Relaxed structures: In2Ge2O7

In In2Ge2O7, one Ge atom in 8 was replaced by Cr or Ta. All runs used one cell of 44 atoms, in which the atoms and the lattice relaxed.

Cr substituting for Ge in In2Ge2O7 (C2/m), 1 in 8, spin-polarized, relaxed in r2SCAN:
44
Lattice="4.3688 4.431 -4.8296 4.3688 -4.431 -4.8296 -4.5317 0 -9.6899" pbc="T T T"
O 3.759 0 -17.152
Ge 2.155 0 -16.558
O 1.808 -1.431 -15.595
O 1.808 1.431 -15.595
O 1.229 -2.918 -13.541
O 4.495 -1.444 -13.452
O 4.495 1.444 -13.452
O 1.229 2.918 -13.541
O 0.264 0 -13.24
O 6.926 0 -13.196
Ge 4.228 0 -12.492
O 2.646 0 -11.823
Ge 0.915 0 -11.608
Ge 7.588 0 -11.577
O -1.398 0 -11.054
O 5.186 0 -11.019
O 0.721 -1.487 -10.677
O 0.721 1.487 -10.677
In -1.211 -1.74 -9.715
In -1.211 1.74 -9.715
In 2.101 -2.733 -9.646
In 5.419 -1.698 -9.65
In 5.419 1.698 -9.65
In 2.101 2.733 -9.646
O 3.481 -1.478 -8.64
O 3.481 1.478 -8.64
O -1.133 0 -8.273
O 5.701 0 -8.325
Cr -3.196 0 -7.795
O 1.436 0 -7.65
Ge 3.182 0 -7.734
Ge -0.09 0 -6.828
O -2.645 0 -6.098
O 3.841 0 -6.117
O -0.286 -1.453 -5.87
O -0.286 1.453 -5.87
O 2.975 -2.938 -5.848
O 2.975 2.938 -5.848
In 4.363 -1.684 -4.855
In 4.363 1.684 -4.855
O 2.389 -1.444 -3.784
O 2.389 1.444 -3.784
Ge 2.141 0 -2.827
O 0.588 0 -2.079

Cr substituting for Ge in In2Ge2O7 (C2/m), 1 in 8, spin-polarized, relaxed in PBEsol:
44
Lattice="4.3264 4.4543 -4.8355 4.3264 -4.4543 -4.8355 -4.512 0 -9.7237" pbc="T T T"
O 3.674 0 -17.298
Ge 2.1 0 -16.602
O 1.77 -1.447 -15.64
O 1.77 1.447 -15.64
O 1.197 -2.936 -13.573
O 1.197 2.936 -13.573
O 4.432 -1.451 -13.473
O 4.432 1.451 -13.473
O 0.298 0 -13.295
O 6.891 0 -13.247
Ge 4.163 0 -12.509
O 2.628 0 -11.715
Ge 0.858 0 -11.618
Ge 7.462 0 -11.579
O -1.349 0 -11.109
O 5.205 0 -11.066
O 0.689 -1.522 -10.71
O 0.689 1.522 -10.71
In 2.069 -2.757 -9.677
In -1.218 -1.75 -9.739
In 5.359 -1.716 -9.668
In 5.359 1.716 -9.668
In -1.218 1.75 -9.739
In 2.069 2.757 -9.677
O 3.446 -1.509 -8.661
O 3.446 1.509 -8.661
O -1.155 0 -8.304
O 5.568 0 -8.318
Cr -3.185 0 -7.835
Ge 3.19 0 -7.765
O 1.423 0 -7.725
Ge -0.088 0 -6.86
O -2.667 0 -6.133
O 3.789 0 -6.111
O 2.934 -2.929 -5.857
O -0.295 -1.465 -5.904
O -0.295 1.465 -5.904
O 2.934 2.929 -5.857
In 4.321 -1.686 -4.854
In 4.321 1.686 -4.854
O 2.359 -1.453 -3.777
O 2.359 1.453 -3.777
Ge 2.097 0 -2.819
O 0.581 0 -1.984

Cr substituting for Ge in In2Ge2O7 (C2/m), 1 in 8, spin-polarized, relaxed in r2SCAN+rVV10:
44
Lattice="4.3492 4.4111 -4.8072 4.3492 -4.4111 -4.8072 -4.5346 0 -9.6659" pbc="T T T"
O 3.699 0 -17.172
Ge 2.12 0 -16.515
O 1.78 -1.43 -15.552
O 1.78 1.43 -15.552
O 1.212 -2.89 -13.483
O 1.212 2.89 -13.483
O 4.461 -1.442 -13.388
O 4.461 1.442 -13.388
O 0.274 0 -13.208
O 6.914 0 -13.159
Ge 4.192 0 -12.431
O 2.632 0 -11.712
Ge 0.889 0 -11.567
Ge 7.536 0 -11.527
O -1.396 0 -11.021
O 5.183 0 -10.981
O 0.695 -1.495 -10.651
O 0.695 1.495 -10.651
In -1.223 -1.739 -9.683
In -1.223 1.739 -9.683
In 2.08 -2.717 -9.615
In 5.389 -1.701 -9.612
In 5.389 1.701 -9.612
In 2.08 2.717 -9.615
O 3.465 -1.487 -8.601
O 3.465 1.487 -8.601
O 5.637 0 -8.283
O -1.146 0 -8.249
Cr -3.203 0 -7.775
O 1.431 0 -7.663
Ge 3.182 0 -7.707
Ge -0.084 0 -6.824
O -2.694 0 -6.073
O 3.805 0 -6.078
O -0.296 -1.448 -5.868
O -0.296 1.448 -5.868
O 2.95 -2.909 -5.833
O 2.95 2.909 -5.833
In 4.343 -1.682 -4.829
In 4.343 1.682 -4.829
O 2.376 -1.441 -3.754
O 2.376 1.441 -3.754
Ge 2.121 0 -2.798
O 0.584 0 -2.018

Ta substituting for Ge in In2Ge2O7 (C2/m), 1 in 8, relaxed in r2SCAN:
44
Lattice="4.416 4.4491 -4.8754 4.416 -4.4491 -4.8754 -4.5934 0 -9.7926" pbc="T T T"
O 3.715 0 -17.109
Ge 2.005 0 -16.679
O 1.773 -1.455 -15.735
O 1.773 1.455 -15.735
O 1.197 -2.885 -13.679
O 1.197 2.885 -13.679
O 4.598 -1.47 -13.601
O 4.598 1.47 -13.601
O 0.06 0 -13.319
O 6.985 0 -13.26
Ge 4.282 0 -12.659
O 2.562 0 -12.496
Ge 0.971 0 -11.791
Ge 7.769 0 -11.698
O -1.458 0 -11.098
O 5.028 0 -11.073
O 0.808 -1.483 -10.827
O 0.808 1.483 -10.827
In -1.185 -1.769 -9.845
In 5.481 -1.703 -9.766
In 5.481 1.703 -9.766
In -1.185 1.769 -9.845
In 2.16 -2.719 -9.661
In 2.16 2.719 -9.661
O 3.553 -1.479 -8.695
O 3.553 1.479 -8.695
O 5.828 0 -8.448
O -1.145 0 -8.319
Ta -3.324 0 -7.795
Ge 3.208 0 -7.813
O 1.462 0 -7.722
Ge -0.06 0 -6.881
O 3.934 0 -6.217
O -2.652 0 -6.052
O 3.013 -2.987 -5.897
O -0.291 -1.449 -5.918
O -0.291 1.449 -5.918
O 3.013 2.987 -5.897
In 4.37 -1.67 -4.916
In 4.37 1.67 -4.916
O 2.413 -1.463 -3.829
O 2.413 1.463 -3.829
Ge 2.244 0 -2.857
O 0.652 0 -2.141

Ta substituting for Ge in In2Ge2O7 (C2/m), 1 in 8, relaxed in PBEsol:
44
Lattice="4.3549 4.4739 -4.8861 4.3549 -4.4739 -4.8861 -4.5827 0 -9.8622" pbc="T T T"
O 3.587 0 -17.212
Ge 1.869 0 -16.753
O 1.698 -1.477 -15.805
O 1.698 1.477 -15.805
O 1.135 -2.901 -13.736
O 1.135 2.901 -13.736
O 4.496 -1.478 -13.631
O 4.496 1.478 -13.631
O -0.093 0 -13.375
O 6.919 0 -13.322
Ge 4.133 0 -12.696
O 2.396 0 -12.624
Ge 0.826 0 -11.808
Ge 7.714 0 -11.754
O -1.376 0 -11.168
O 4.888 0 -11.104
O 0.761 -1.52 -10.861
O 0.761 1.52 -10.861
In -1.211 -1.787 -9.873
In -1.211 1.787 -9.873
In 5.392 -1.706 -9.827
In 5.392 1.706 -9.827
In 2.105 -2.75 -9.694
In 2.105 2.75 -9.694
O 3.498 -1.511 -8.728
O 3.498 1.511 -8.728
O 5.691 0 -8.475
O -1.165 0 -8.37
Ge 3.2 0 -7.862
Ta -3.327 0 -7.84
O 1.443 0 -7.764
Ge -0.082 0 -6.916
O 3.943 0 -6.252
O -2.662 0 -6.092
O -0.318 -1.466 -5.962
O -0.318 1.466 -5.962
O 2.971 -3.006 -5.945
O 2.971 3.006 -5.945
In 4.312 -1.695 -4.939
In 4.312 1.695 -4.939
O 2.374 -1.494 -3.868
O 2.374 1.494 -3.868
Ge 2.312 0 -2.899
O 0.739 0 -2.072

Ta substituting for Ge in In2Ge2O7 (C2/m), 1 in 8, relaxed in r2SCAN+rVV10:
44
Lattice="4.3949 4.4215 -4.8523 4.3949 -4.4215 -4.8523 -4.6082 0 -9.7796" pbc="T T T"
O 3.661 0 -17.059
Ge 1.95 0 -16.639
O 1.722 -1.456 -15.699
O 1.722 1.456 -15.699
O 1.167 -2.855 -13.63
O 1.167 2.855 -13.63
O 4.564 -1.471 -13.543
O 4.564 1.471 -13.543
O 0.008 0 -13.288
O 6.961 0 -13.22
Ge 4.234 0 -12.61
O 2.509 0 -12.506
Ge 0.93 0 -11.769
Ge 7.733 0 -11.657
O -1.462 0 -11.067
O 4.966 0 -11.023
O 0.783 -1.485 -10.808
O 0.783 1.485 -10.808
In -1.206 -1.77 -9.82
In -1.206 1.77 -9.82
In 5.444 -1.701 -9.731
In 5.444 1.701 -9.731
In 2.135 -2.694 -9.63
In 2.135 2.694 -9.63
O 3.536 -1.484 -8.648
O 3.536 1.484 -8.648
O 5.792 0 -8.419
O -1.165 0 -8.308
Ta -3.333 0 -7.774
Ge 3.189 0 -7.779
O 1.44 0 -7.731
Ge -0.075 0 -6.879
O 3.9 0 -6.181
O -2.666 0 -6.034
O 2.981 -2.96 -5.888
O -0.308 -1.448 -5.919
O -0.308 1.448 -5.919
O 2.981 2.96 -5.888
In 4.347 -1.671 -4.893
In 4.347 1.671 -4.893
O 2.396 -1.464 -3.801
O 2.396 1.464 -3.801
Ge 2.245 0 -2.831
O 0.665 0 -2.079
